Relaxed structures: Pt2Si3

In Pt2Si3, every Pt atom was replaced by Ti, Mo, Ru or Pd. Each began in the structure of Pt2Si3, and the atoms and the lattice relaxed within its symmetry.

Ti2Si3 (P-4c2), unstable to distortion according to a learned potential, relaxed in PBEsol (VASP):
{"group": "P-4c2", "cell": {"a": 5.851, "c": 9.549}, "sites": [["Si", "4e", 0.3232, 0.3232, 0.25], ["Si", "8j", 0.1624, 0.3498, 0.869], ["Ti", "2a", 0, 0, 0.25], ["Ti", "2d", 0.5, 0.5, 0], ["Ti", "4i", 0, 0.5, 0.1153]]}

Mo2Si3 (P-4c2), unstable to distortion according to a learned potential, relaxed in r2SCAN (VASP):
{"group": "P-4c2", "cell": {"a": 5.758, "c": 9.276}, "sites": [["Mo", "2a", 0, 0, 0.25], ["Mo", "2d", 0.5, 0.5, 0], ["Mo", "4i", 0, 0.5, 0.1283], ["Si", "4e", 0.3386, 0.3386, 0.25], ["Si", "8j", 0.1504, 0.3289, 0.8913]]}

Mo2Si3 (P-4c2), unstable to distortion according to a learned potential, relaxed in PBEsol (VASP):
{"group": "P-4c2", "cell": {"a": 5.722, "c": 9.253}, "sites": [["Mo", "2a", 0, 0, 0.25], ["Mo", "2d", 0.5, 0.5, 0], ["Mo", "4i", 0, 0.5, 0.1291], ["Si", "4e", 0.3386, 0.3386, 0.25], ["Si", "8j", 0.1486, 0.3224, 0.8955]]}

Pd2Si3 (P-4c2), unstable to distortion according to a learned potential, relaxed in PBEsol (VASP):
{"group": "P-4c2", "cell": {"a": 5.761, "c": 9.096}, "sites": [["Pd", "2a", 0, 0, 0.25], ["Pd", "2d", 0.5, 0.5, 0], ["Pd", "4i", 0, 0.5, 0.121], ["Si", "4e", 0.3294, 0.3294, 0.25], ["Si", "8j", 0.1486, 0.327, 0.8899]]}

Ru2Si3 (P-4c2), held on the lattice of Pt2Si3, relaxed in r2SCAN (VASP):
{"group": "P-4c2", "cell": {"a": 5.971, "c": 8.691}, "sites": [["Ru", "2a", 0, 0, 0.25], ["Ru", "2d", 0.5, 0.5, 0], ["Ru", "4i", 0, 0.5, 0.1329], ["Si", "4e", 0.3261, 0.3261, 0.25], ["Si", "8j", 0.1493, 0.3007, 0.9038]]}

Ru2Si3 (P-4c2), held on the lattice of Pt2Si3, relaxed in PBEsol (VASP):
{"group": "P-4c2", "cell": {"a": 5.938, "c": 8.677}, "sites": [["Ru", "2a", 0, 0, 0.25], ["Ru", "2d", 0.5, 0.5, 0], ["Ru", "4i", 0, 0.5, 0.1328], ["Si", "4e", 0.3268, 0.3268, 0.25], ["Si", "8j", 0.15, 0.2966, 0.9066]]}
